Trigonal Ge3C from first principles

This crystal was built from Ge3Si (R-3m; itself made from Ge by substitution) by replacing Si by C.

Method
r2SCAN: meta-GGA DFT (our DFT code), gave the structure
PBEsol: plane-wave DFT (our DFT code), relaxed for itself
PET-OMat-S: machine-learned potential, relaxed for itself

Computing times, on virtual CPUs of a shared Intel Xeon server
Method | k-points | One run
r2SCAN (our DFT code) | 11×11×11 | 2.6 min on 1 CPU
PBEsol (our DFT code) | 11×11×11 | 64 s on 1 CPU
mTASK (VASP) | 11×11×11 | not given
HSE06 (our DFT code) | 10×10×10 | 1.7 min on 16 CPUs
PET-OMat-S | n/a | under 1 s on 1 CPU
One run is the wall time to compute the 8-atom cell from scratch, at fixed geometry with those k-points, plus any analysis of its bands, orbitals and charges, which differs between methods.

The formation energy's elemental references include diamond-cubic C. The density of states is a broadened average over interpolated bands, and can be 20% or more from the value at the Fermi level itself.

Structure
{"space_group": "R-3m (No. 166, hexagonal axes)", "abc_angstrom": [3.648, 3.648, 36.542], "angles": [90, 90, 120], "sites": [["C", "6c", 0, 0, 0.021], ["Ge", "6c", 0, 0, 0.294], ["Ge", "6c", 0, 0, 0.2272], ["Ge", "6c", 0, 0, 0.467]]}

Stability
At 0 K, PBEsol finds no imaginary vibration at the zone centre. In r2SCAN it is unstable against its elements.

Properties
Property | Method and value
Formation energy (eV/atom) | r2SCAN gives 0.545, PBEsol gives 0.536, PET-OMat-S gives 0.523
Volume per atom (Å³) | r2SCAN gives 17.55, PBEsol gives 17.42, PET-OMat-S gives 18.01
Bulk modulus (GPa) | PBEsol gives 81, PET-OMat-S gives 69
Density of states at E_F (states/eV per atom) | r2SCAN gives 0.07, PBEsol gives 0.11
Shear modulus (GPa) | PBEsol gives 50, PET-OMat-S gives 44
Debye temperature from elasticity (K) | PBEsol gives 385, PET-OMat-S gives 364
Highest phonon at Γ (cm⁻¹) | PBEsol gives 899, PET-OMat-S gives 835

It has no band gap in r2SCAN. It has none in HSE06 either.